Crystal record: Cs2CdNiF6 (Fm-3m)

Cs2CdNiF6 was built from Rb2CdNiF6 (Fm-3m) by replacing Rb by Cs.

Method
HSE06: hybrid DFT (our DFT code), gave the structure
r2SCAN: meta-GGA DFT (our DFT code), relaxed for itself
PBEsol+U+SOC: plane-wave DFT (VASP; U = 6.2 eV on Ni d), at the HSE06 geometry

Computing times, on virtual CPUs of a shared AMD EPYC server
Method | k-points | One run
HSE06 (our DFT code) | 5×5×5 | 38 s on 4 CPUs
r2SCAN (our DFT code) | 5×5×5 | 43 s on 1 CPU
PBEsol+U+SOC (VASP) | 5×5×5 | not given
mBJ (VASP) | 5×5×5 | not given
B1WC (VASP) | 3×3×3 | not given
PBEsol+DMFT (w2dynamics) | 10×10×10 | not given
One run is the wall time to compute the 10-atom cell from scratch, at fixed geometry with those k-points, plus any analysis of its bands, orbitals and charges, which differs between methods. Semilocal runs correct the energies, forces and stresses of B1WC (VASP) for a coarse k-mesh, and a single run's time leaves them out. DMFT's k-points and times are for primitive cells, which can have fewer atoms, and one run covers its bands and all the iterations of its loop.

Bulk Cs2CdNiF6 was computed with parallel spins. At its relaxed geometry under PBEsol, the lower of two antiparallel starts ends about 15 meV per magnetic atom lower, so the moment, gap and stability given are not the ground state's.

Structure
{"space_group": "Fm-3m (No. 225)", "abc_angstrom": [8.691, 8.691, 8.691], "angles": [90, 90, 90], "sites": [["F", "24e", 0, 0, 0.2624], ["Ni", "4b", 0, 0, 0.5], ["Cs", "8c", 0.25, 0.25, 0.25], ["Cd", "4a", 0, 0, 0]]}

Cd has 6 F at 2.28 Å; Ni has 6 F at 2.06 Å.

Properties
Property | HSE06 | r2SCAN | PBEsol+U+SOC
Band gap (eV) | 5.53 | 2.95 | 3.87
Formation energy (eV/atom) | −2.588 | −2.648 | n/a
Spin moment per atom (μB) | 0.20 | 0.20 | 0.20
Volume per atom (Å³) | 16.41 | 16.09 | n/a
Bulk modulus (GPa) | 67 | 74 | n/a
Harmonic-mean electron mass (m_e) | n/a | 1.373 | n/a

AM05 in the program Quantum ESPRESSO disagrees on the band gap, giving 0.78 eV. PBEsol in our DFT code disagrees on the band gap, giving 1.09 eV. The Bethe-Salpeter method HSE06+BSE in the program VASP has no result, as its attraction between an electron and a hole came out nearly as large as the gap, or larger. Dynamical mean-field theory (PBEsol+DMFT in w2dynamics; U = 8.9 eV and J = 0.93 eV on Ni d; a static U of 12 eV on F p) describes the paramagnet at 600 K. Such results depend on U and J, and a gap is typically 0.6 eV off. The paramagnet is an insulator, whose states are 79% Ni d just below the gap and 17% just above. It has a gap of about 6.6 eV and unscreened d moments of up to 1.9 μB.

Stability
At 0 K, PBEsol in our DFT code finds no imaginary vibration at the zone centre.